Relaxed structures: RhNiAs

One point defect at a time was put into RhNiAs: As vacancy; Rh vacancy. The perfect cell has 24 atoms. Its lattice was held, and the atoms relaxed.

RhNiAs (P4/nmm), relaxed in r2SCAN:
{"group": "P4/nmm", "origin": 2, "cell": {"a": 3.585, "c": 6.106}, "sites": [["As", "2c", 0.25, 0.25, 0.2506], ["Ni", "2a", 0.25, 0.75, 0], ["Rh", "2c", 0.25, 0.25, 0.6381]]}

A neutral As vacancy in RhNiAs (P4/nmm), 24-atom cell, relaxed in PBEsol:
{"group": "I4mm", "cell": {"a": 7.113, "c": 12.215}, "sites": [["As", "2a", 0, 0, 0.6286], ["As", "4b", 0, 0.5, 0.1245], ["As", "8c", 0.2493, 0.2493, 0.3734], ["Ni", "8d", 0, 0.2449, 0.0022], ["Ni", "8d", 0, 0.2498, 0.5], ["Rh", "2a", 0, 0, 0.3213], ["Rh", "2a", 0, 0, 0.8229], ["Rh", "4b", 0, 0.5, 0.3184], ["Rh", "8c", 0.249, 0.249, 0.1783]]}

A neutral As vacancy in RhNiAs (P4/nmm), 24-atom cell, relaxed in r2SCAN:
{"group": "I4mm", "cell": {"a": 7.17, "c": 12.212}, "sites": [["As", "2a", 0, 0, 0.6285], ["As", "4b", 0, 0.5, 0.1236], ["As", "8c", 0.2496, 0.2496, 0.3739], ["Ni", "8d", 0, 0.2448, 0.0026], ["Ni", "8d", 0, 0.2501, 0.4995], ["Rh", "2a", 0, 0, 0.3221], ["Rh", "2a", 0, 0, 0.8243], ["Rh", "4b", 0, 0.5, 0.3177], ["Rh", "8c", 0.2473, 0.2473, 0.6782]]}

A neutral Rh vacancy in RhNiAs (P4/nmm), 24-atom cell, relaxed in PBEsol:
{"group": "I4mm", "cell": {"a": 7.113, "c": 12.215}, "sites": [["As", "2a", 0, 0, 0.1376], ["As", "2a", 0, 0, 0.623], ["As", "4b", 0, 0.5, 0.1257], ["As", "8c", 0.2479, 0.2479, 0.8741], ["Ni", "8d", 0, 0.2487, 0.0019], ["Ni", "8d", 0, 0.2498, 0.4974], ["Rh", "2a", 0, 0, 0.8184], ["Rh", "4b", 0, 0.5, 0.3183], ["Rh", "8c", 0.2489, 0.2489, 0.1799]]}

A neutral Rh vacancy in RhNiAs (P4/nmm), 24-atom cell, relaxed in r2SCAN:
{"group": "I4mm", "cell": {"a": 7.17, "c": 12.212}, "sites": [["As", "2a", 0, 0, 0.1363], ["As", "2a", 0, 0, 0.6219], ["As", "4b", 0, 0.5, 0.1255], ["As", "8c", 0.2474, 0.2474, 0.8748], ["Ni", "8d", 0, 0.249, 0.0019], ["Ni", "8d", 0, 0.2499, 0.4973], ["Rh", "2a", 0, 0, 0.8177], ["Rh", "4b", 0, 0.5, 0.3185], ["Rh", "8c", 0.248, 0.248, 0.1802]]}
